Relaxed structures: V6NiP

In V6NiP, a fraction x of the Ni atoms was replaced by Cu. Every composition used one cell of 24 atoms with 3 of these sites, and the atoms and the lattice relaxed.

V18CuNi2P3 (P3), relaxed in PBEsol:
{"group": "P3", "cell": {"a": 6.515, "c": 7.953}, "sites": [["Cu", "1a", 0, 0, 0.5011], ["Ni", "1a", 0, 0, 0.0022], ["Ni", "1b", "1/3", "2/3", 0.6618], ["P", "1b", "1/3", "2/3", 0.1606], ["P", "1c", "2/3", "1/3", 0.3338], ["P", "1c", "2/3", "1/3", 0.8405], ["V", "3d", 0.0032, 0.7422, 0.2504], ["V", "3d", 0.0824, 0.424, 0.4064], ["V", "3d", 0.0827, 0.6703, 0.9108], ["V", "3d", 0.2588, 0.0035, 0.7558], ["V", "3d", 0.4191, 0.0834, 0.0875], ["V", "3d", 0.4265, 0.3333, 0.589]]}

V18Cu2NiP3 (P3), relaxed in PBEsol:
{"group": "P3", "cell": {"a": 6.526, "c": 7.956}, "sites": [["Cu", "1a", 0, 0, 0.0044], ["Cu", "1b", "1/3", "2/3", 0.6607], ["Ni", "1a", 0, 0, 0.5012], ["P", "1b", "1/3", "2/3", 0.1602], ["P", "1c", "2/3", "1/3", 0.3338], ["P", "1c", "2/3", "1/3", 0.8408], ["V", "3d", 0.0022, 0.7415, 0.2533], ["V", "3d", 0.0807, 0.4207, 0.4058], ["V", "3d", 0.0816, 0.6682, 0.9105], ["V", "3d", 0.2572, 0.0047, 0.7534], ["V", "3d", 0.4195, 0.0834, 0.0888], ["V", "3d", 0.4244, 0.3297, 0.5877]]}

V6CuP (P3), relaxed in PBEsol:
{"group": "P3", "cell": {"a": 6.538, "c": 7.974}, "sites": [["Cu", "1b", "1/3", "2/3", 0.0053], ["Cu", "1b", "1/3", "2/3", 0.5003], ["Cu", "1c", "2/3", "1/3", 0.6605], ["P", "1a", 0, 0, 0.3338], ["P", "1a", 0, 0, 0.8419], ["P", "1c", "2/3", "1/3", 0.1592], ["V", "3d", 0.0016, 0.7627, 0.5891], ["V", "3d", 0.0696, 0.6636, 0.2521], ["V", "3d", 0.0801, 0.4069, 0.7552], ["V", "3d", 0.2497, 0.0025, 0.0882], ["V", "3d", 0.4145, 0.0899, 0.4042], ["V", "3d", 0.4156, 0.3351, 0.911]]}
